Computed properties of BaRhPdSb2 (P4/nmm)

The starting structure is a calculated one from the Open Quantum Materials Database.

Method
We optimised the atoms and lattice with plane-wave r2SCAN in our DFT code, keeping the symmetry. We then ran the hybrid HSE06 (our DFT code) on the result. For comparison we relaxed it with PBEsol (our DFT code) and the machine-learned potential PET-MAD-S 1.6.

Computing times, on virtual CPUs of a shared AMD EPYC server
Method | k-points | One run
r2SCAN (our DFT code) | 7×7×3 | 48 s on 1 CPU
r2SCAN (VASP) | 7×7×3 | not given
PBEsol (our DFT code) | 7×7×3 | 32 s on 1 CPU
r2SCAN+D3(BJ)+SOC (our DFT code) | 7×7×3 | 2.4 min on 2 CPUs
r2SCAN-L (VASP) | 7×7×3 | not given
HSE06 (our DFT code) | 7×7×3 | 52 s on 8 CPUs
HISS (our DFT code) | 7×7×3 | 50 s on 8 CPUs
PET-MAD-S 1.6 | n/a | under 1 s on 1 CPU
PBEsol+DMFT (w2dynamics) | 8×8×4 | not given
One run is the wall time to compute the 10-atom cell from scratch, at fixed geometry with those k-points, plus any analysis of its bands, orbitals and charges, which differs between methods. DMFT's k-points and times are for primitive cells, which can have fewer atoms, and one run covers its bands and all the iterations of its loop.

HSE06 tends to make a metal's bands too wide and its moments too large, so a GGA is often nearer to measurement. The density of states is a broadened average over interpolated bands, and can be 20% or more from the value at the Fermi level itself.

Structure
The crystal is tetragonal (P4/nmm). Its primitive cell in extended XYZ format, in Å:
10
Lattice="4.752 0 0 0 4.752 0 0 0 10.5297" pbc="T T T"
Rh 2.376 0 6.48
Rh 0 2.376 4.05
Pd 0 0 0
Pd 2.376 2.376 0
Sb 0 0 5.265
Sb 2.376 2.376 5.265
Sb 2.376 0 9.168
Sb 0 2.376 1.362
Ba 2.376 0 2.612
Ba 0 2.376 7.918

Properties
Property | r2SCAN | HSE06 | PBEsol | PET-MAD-S 1.6
Formation energy (eV/atom) | −0.844 | n/a | −0.783 | −0.856
Volume per atom (Å³) | 23.78 | n/a | 23.01 | 23.70
Bulk modulus (GPa) | n/a | n/a | n/a | 84
Density of states at E_F (states/eV per atom) | 0.52 | 0.41 | 0.55 | n/a

It has no band gap in r2SCAN. It has none in HSE06 or HISS either. Dynamical mean-field theory (PBEsol+DMFT in w2dynamics; U = 5.1 eV and J = 0.7 eV on Pd d; U = 4.5 eV and J = 0.67 eV on Rh d; a static U of 2 eV on Sb p) describes the paramagnet at 600 K. Such results depend on U and J, and some true Mott insulators stay metals. The paramagnet is a Fermi liquid. It has a mass enhancement of 1.0 and no large unscreened d moment.

Stability
At 0 K, PET-MAD-S 1.6 finds no imaginary vibration in a supercell of 40 atoms.